Crystal record: RbBeBr2Cl (Cmc21)

This crystal was derived from RbBeCl3 (Cmc21) by replacing 66.7% of the Cl by Br in an ordered pattern.

We optimised the atoms and lattice with plane-wave r2SCAN in our DFT code, keeping the symmetry. We then ran G0W0@HSE06 (VASP) on the result.

Computing times, on virtual CPUs of a shared Intel Xeon server
Method | k-points | One run
r2SCAN (our DFT code) | 4×4×4 | 3 min on 1 CPU
r2SCAN-L (VASP) | 4×4×4 | not given
r2SCAN+D3(BJ) (VASP) | 4×4×4 | not given
HSE06 (our DFT code) | 2×2×2 | 77 s on 1 CPU
DD-RSH-CAM (our DFT code) | 2×2×2 | 2.6 min on 1 CPU
G0W0@HSE06 (VASP) | 2×2×2 | not given
evGW@r2SCAN (VASP) | 2×2×2 | not given
One run is the wall time to compute the 10-atom cell from scratch, at fixed geometry with those k-points, plus any analysis of its bands, orbitals and charges, which differs between methods. One run of DD-RSH-CAM (our DFT code) leaves out the run for its permittivity.

The G0W0@HSE06 gap is rough, as its basis and k-mesh aren't fully converged. The formation energy's elemental references include the Br2 molecule.

The crystal is orthorhombic (Cmc21). Its primitive cell in JSON:
{"lattice_angstrom": [[0.0, -7.0018, 3.7106], [0.0, 7.0018, 3.7106], [-5.8822, 0.0, 0.0]], "species": ["Be", "Be", "Cl", "Cl", "Br", "Br", "Br", "Br", "Rb", "Rb"], "fractional": [[0.4312, 0.5688, 0.9069], [0.5688, 0.4312, 0.4069], [0.4348, 0.5652, 0.5477], [0.5652, 0.4348, 0.0477], [0.6037, 0.8869, 0.0014], [0.3963, 0.1131, 0.5014], [0.1131, 0.3963, 0.0014], [0.8869, 0.6037, 0.5014], [0.1417, 0.8583, 0.0051], [0.8583, 0.1417, 0.5051]]}

At 0 K, r2SCAN finds a vibration that is very soft or unstable.

Property | Method and value
Band gap (eV) | r2SCAN gives 5.28, G0W0@HSE06 gives 7.39
Formation energy (eV/atom) | r2SCAN gives −1.747
Volume per atom (Å³) | r2SCAN gives 30.57
Harmonic-mean electron mass (m_e) | r2SCAN gives 0.404

In r2SCAN the gap is indirect; the valence edge is mainly Br p. evGW@r2SCAN tends to overestimate gaps. The self-consistent evGW@r2SCAN in the program VASP gives a band gap of 7.92 eV. The machine-learned potential PET-OMat-S disagrees on the volume per atom, giving 33.74 Å³. r2SCAN+D4 in our DFT code has no result, as its dispersion term jumps near this geometry.